Relaxed structures: SrLa2InN

In SrLa2InN, one In atom in 6 was replaced by Ga or Ge. All runs used one cell of 30 atoms, in which the atoms and the lattice relaxed.

SrLa2InN (P2/m), relaxed in r2SCAN+SOC:
{"group": "P2/m", "cell": {"a": 5.135, "b": 5.135, "c": 5.252, "beta": 90.01}, "sites": [["In", "1e", 0.5, 0.5, 0], ["La", "1f", 0, 0.5, 0.5], ["La", "1g", 0.5, 0, 0.5], ["N", "1c", 0, 0, 0.5], ["Sr", "1a", 0, 0, 0]]}

SrLa2InN (P2/m), relaxed in HISS:
{"group": "P2/m", "cell": {"a": 5.146, "b": 5.144, "c": 5.222, "beta": 90.01}, "sites": [["In", "1e", 0.5, 0.5, 0], ["La", "1f", 0, 0.5, 0.5], ["La", "1g", 0.5, 0, 0.5], ["N", "1c", 0, 0, 0.5], ["Sr", "1a", 0, 0, 0]]}

Ga substituting for In in SrLa2InN (P2/m), 1 in 6, relaxed in r2SCAN:
{"group": "C2/m", "cell": {"a": 14.653, "b": 10.251, "c": 11.66, "beta": 109.52}, "sites": [["Ga", "2c", 0, 0, 0.5], ["In", "2d", 0, 0.5, 0.5], ["In", "4i", 0.1665, 0.5, 0.167], ["In", "4i", 0.1669, 0, 0.1671], ["La", "4e", 0.25, 0.25, 0], ["La", "4i", 0.0823, 0.5, 0.8334], ["La", "4i", 0.0832, 0, 0.8291], ["La", "4i", 0.2484, 0, 0.5012], ["La", "8j", 0.0827, 0.2483, 0.335], ["N", "4f", 0.25, 0.25, 0.5], ["N", "8j", 0.0834, 0.2496, 0.8328], ["Sr", "4g", 0, 0.2477, 0], ["Sr", "8j", 0.1664, 0.2502, 0.666]]}

Ga substituting for In in SrLa2InN (P2/m), 1 in 6, relaxed in PBEsol:
{"group": "C2/m", "cell": {"a": 14.465, "b": 10.105, "c": 11.516, "beta": 109.67}, "sites": [["Ga", "2c", 0, 0, 0.5], ["In", "2d", 0, 0.5, 0.5], ["In", "4i", 0.1664, 0.5, 0.1671], ["In", "4i", 0.167, 0, 0.1671], ["La", "4e", 0.25, 0.25, 0], ["La", "4i", 0.0823, 0.5, 0.833], ["La", "4i", 0.0829, 0, 0.8296], ["La", "4i", 0.2487, 0, 0.5008], ["La", "8j", 0.0828, 0.2481, 0.3351], ["N", "4f", 0.25, 0.25, 0.5], ["N", "8j", 0.0834, 0.2497, 0.833], ["Sr", "4g", 0, 0.2483, 0], ["Sr", "8j", 0.1663, 0.2494, 0.6659]]}

Ga substituting for In in SrLa2InN (P2/m), 1 in 6, relaxed in r2SCAN+SOC:
{"group": "C2/m", "cell": {"a": 14.652, "b": 10.25, "c": 11.659, "beta": 109.53}, "sites": [["Ga", "2c", 0, 0, 0.5], ["In", "2d", 0, 0.5, 0.5], ["In", "4i", 0.1665, 0.5, 0.1671], ["In", "4i", 0.1669, 0, 0.1671], ["La", "4e", 0.25, 0.25, 0], ["La", "4i", 0.0823, 0.5, 0.8333], ["La", "4i", 0.0832, 0, 0.8294], ["La", "4i", 0.2486, 0, 0.5012], ["La", "8j", 0.0827, 0.2482, 0.335], ["N", "4f", 0.25, 0.25, 0.5], ["N", "8j", 0.0834, 0.2496, 0.8328], ["Sr", "4g", 0, 0.2479, 0], ["Sr", "8j", 0.1664, 0.2501, 0.666]]}

Ga substituting for In in SrLa2InN (P2/m), 1 in 6, relaxed in HSE06:
{"group": "C2/m", "cell": {"a": 14.639, "b": 10.263, "c": 11.636, "beta": 109.31}, "sites": [["Ga", "2c", 0, 0, 0.5], ["In", "2d", 0, 0.5, 0.5], ["In", "4i", 0.1665, 0.5, 0.167], ["In", "4i", 0.1669, 0, 0.1671], ["La", "4e", 0.25, 0.25, 0], ["La", "4i", 0.0824, 0.5, 0.8333], ["La", "4i", 0.0833, 0, 0.8298], ["La", "4i", 0.2487, 0, 0.5011], ["La", "8j", 0.0827, 0.2485, 0.3349], ["N", "4f", 0.25, 0.25, 0.5], ["N", "8j", 0.0833, 0.2496, 0.8328], ["Sr", "4g", 0, 0.248, 0], ["Sr", "8j", 0.1665, 0.25, 0.6661]]}

Ga substituting for In in SrLa2InN (P2/m), 1 in 6, relaxed in HISS:
{"group": "C2/m", "cell": {"a": 14.626, "b": 10.27, "c": 11.611, "beta": 109.12}, "sites": [["Ga", "2c", 0, 0, 0.5], ["In", "2d", 0, 0.5, 0.5], ["In", "4i", 0.1665, 0.5, 0.167], ["In", "4i", 0.1668, 0, 0.1671], ["La", "4e", 0.25, 0.25, 0], ["La", "4i", 0.0824, 0.5, 0.8334], ["La", "4i", 0.0833, 0, 0.8297], ["La", "4i", 0.2486, 0, 0.5012], ["La", "8j", 0.0826, 0.2485, 0.335], ["N", "4f", 0.25, 0.25, 0.5], ["N", "8j", 0.0833, 0.2496, 0.8328], ["Sr", "4g", 0, 0.248, 0], ["Sr", "8j", 0.1666, 0.2502, 0.6662]]}

Ge substituting for In in SrLa2InN (P2/m), 1 in 6, relaxed in r2SCAN:
{"group": "C2/m", "cell": {"a": 14.632, "b": 10.239, "c": 11.643, "beta": 109.51}, "sites": [["Ge", "2c", 0, 0, 0.5], ["In", "2d", 0, 0.5, 0.5], ["In", "4i", 0.1669, 0.5, 0.1677], ["In", "4i", 0.1675, 0, 0.1674], ["La", "4e", 0.25, 0.25, 0], ["La", "4i", 0.0822, 0, 0.8309], ["La", "4i", 0.0835, 0.5, 0.8316], ["La", "4i", 0.2496, 0, 0.4981], ["La", "8j", 0.0835, 0.2491, 0.3336], ["N", "4f", 0.25, 0.25, 0.5], ["N", "8j", 0.0827, 0.2488, 0.8319], ["Sr", "4g", 0, 0.2501, 0], ["Sr", "8j", 0.1647, 0.2461, 0.6644]]}

Ge substituting for In in SrLa2InN (P2/m), 1 in 6, relaxed in PBEsol:
{"group": "C2/m", "cell": {"a": 14.441, "b": 10.096, "c": 11.5, "beta": 109.63}, "sites": [["Ge", "2c", 0, 0, 0.5], ["In", "2d", 0, 0.5, 0.5], ["In", "4i", 0.1667, 0.5, 0.1675], ["In", "4i", 0.1671, 0, 0.1676], ["La", "4e", 0.25, 0.25, 0], ["La", "4i", 0.0823, 0, 0.8285], ["La", "4i", 0.0827, 0.5, 0.833], ["La", "4i", 0.248, 0, 0.4994], ["La", "8j", 0.083, 0.2491, 0.3348], ["N", "4f", 0.25, 0.25, 0.5], ["N", "8j", 0.0832, 0.2491, 0.8323], ["Sr", "4g", 0, 0.2483, 0], ["Sr", "8j", 0.1654, 0.2481, 0.665]]}

Ge substituting for In in SrLa2InN (P2/m), 1 in 6, relaxed in r2SCAN+SOC:
{"group": "C2/m", "cell": {"a": 14.63, "b": 10.236, "c": 11.641, "beta": 109.52}, "sites": [["Ge", "2c", 0, 0, 0.5], ["In", "2d", 0, 0.5, 0.5], ["In", "4i", 0.1669, 0.5, 0.1677], ["In", "4i", 0.1674, 0, 0.1674], ["La", "4e", 0.25, 0.25, 0], ["La", "4i", 0.0821, 0, 0.831], ["La", "4i", 0.0836, 0.5, 0.8316], ["La", "4i", 0.2496, 0, 0.498], ["La", "8j", 0.0835, 0.2492, 0.3337], ["N", "4f", 0.25, 0.25, 0.5], ["N", "8j", 0.0827, 0.2488, 0.8319], ["Sr", "4g", 0, 0.2502, 0], ["Sr", "8j", 0.1648, 0.246, 0.6645]]}

Ge substituting for In in SrLa2InN (P2/m), 1 in 6, relaxed in HSE06:
{"group": "C2/m", "cell": {"a": 14.617, "b": 10.245, "c": 11.611, "beta": 109.31}, "sites": [["Ge", "2c", 0, 0, 0.5], ["In", "2d", 0, 0.5, 0.5], ["In", "4i", 0.1668, 0.5, 0.1677], ["In", "4i", 0.1674, 0, 0.1673], ["La", "4e", 0.25, 0.25, 0], ["La", "4i", 0.0823, 0, 0.8315], ["La", "4i", 0.0834, 0.5, 0.8314], ["La", "4i", 0.2499, 0.5, 0.5017], ["La", "8j", 0.0835, 0.2489, 0.3336], ["N", "4f", 0.25, 0.25, 0.5], ["N", "8j", 0.0827, 0.2487, 0.8318], ["Sr", "4g", 0, 0.2503, 0], ["Sr", "8j", 0.165, 0.2462, 0.6648]]}

Ge substituting for In in SrLa2InN (P2/m), 1 in 6, relaxed in HISS:
{"group": "C2/m", "cell": {"a": 14.602, "b": 10.25, "c": 11.586, "beta": 109.15}, "sites": [["Ge", "2c", 0, 0, 0.5], ["In", "2d", 0, 0.5, 0.5], ["In", "4i", 0.1669, 0.5, 0.1676], ["In", "4i", 0.1674, 0, 0.1672], ["La", "4e", 0.25, 0.25, 0], ["La", "4i", 0.0824, 0, 0.8317], ["La", "4i", 0.0834, 0.5, 0.8314], ["La", "4i", 0.2498, 0.5, 0.5016], ["La", "8j", 0.0834, 0.2488, 0.3335], ["N", "4f", 0.25, 0.25, 0.5], ["N", "8j", 0.0826, 0.2486, 0.8316], ["Sr", "4g", 0, 0.2504, 0], ["Sr", "8j", 0.1652, 0.2464, 0.6649]]}
